Mo4Se6TeS (P1)

This crystal was built from Mo2Se3Te (Pm) by rearranging the Se and Te atoms into a pattern of space group P-1, then replacing 50% of the Te by S in an ordered pattern.

r2SCAN+D3(BJ): meta-GGA DFT (our DFT code), gave the structure
HSE06+D3(BJ): hybrid DFT (our DFT code), relaxed for itself

Computing times, on virtual CPUs of a shared AMD EPYC server
Method | k-points | One run
r2SCAN+D3(BJ) (our DFT code) | 6×5×5 | 2.3 min on 2 CPUs
r2SCAN+D3(BJ) (VASP) | 6×5×5 | not given
OFR2 (VASP) | 6×5×5 | not given
r2SCAN+SOC (our DFT code) | 6×5×5 | 2.4 min on 6 CPUs
HISS (our DFT code) | 6×5×5 | 2.7 min on 8 CPUs
HSE06+D3(BJ) (our DFT code) | 6×5×5 | 2.5 min on 8 CPUs
One run is the wall time to compute the 12-atom cell from scratch, at fixed geometry with those k-points, plus any analysis of its bands, orbitals and charges, which differs between methods.

The formation energy's elemental references include the S8 molecule. HSE06+D3(BJ) (our DFT code): In tests on layered crystals, this functional made a layer's own lattice about 1% too small, and put the layers about 3% too close. HSE06+D3(BJ) tends to make a metal's bands too wide and its moments too large, so a GGA is often nearer to measurement. The density of states is a broadened average over interpolated bands, and can be 20% or more from the value at the Fermi level itself.

Property | Method and value
Formation energy (eV/atom) | r2SCAN+D3(BJ) gives −0.612, HSE06+D3(BJ) gives −0.597
Volume per atom (Å³) | r2SCAN+D3(BJ) gives 21.61, HSE06+D3(BJ) gives 19.79
Density of states within 0.4 eV of E_F (states/eV per atom) | r2SCAN+D3(BJ) gives 0.25, HSE06+D3(BJ) gives 0.15

It has no band gap in r2SCAN+D3(BJ), and the states at the Fermi level are mainly Mo d and Se p. It has none in HSE06+D3(BJ) either.

At 0 K, rVV10 in our DFT code finds no imaginary vibration at the zone centre.

data_Mo4Se6TeS
_symmetry_space_group_name_H-M 'P1'
_symmetry_Int_Tables_number 1
_cell_length_a 6.566
_cell_length_b 6.804
_cell_length_c 7.386
_cell_angle_alpha 78
_cell_angle_beta 63.78
_cell_angle_gamma 61.18
loop_
_atom_site_label
_atom_site_fract_x
_atom_site_fract_y
_atom_site_fract_z
Se1 0.7149 0.2742 0.2986
Se2 0.2149 0.2705 0.3003
Se3 0.3267 0.0974 0.7451
Se4 0.8316 0.0965 0.7417
Se5 0.2581 0.7613 0.2271
S1 0.7674 0.7625 0.2006
Mo1 0.9971 0.9904 0.0114
Mo2 0.4997 0.9958 0.008
Mo3 0.5466 0.3707 0.033
Mo4 0.0482 0.3756 0.0317
Se6 0.2948 0.6093 0.8034
Te1 0.8077 0.6104 0.7688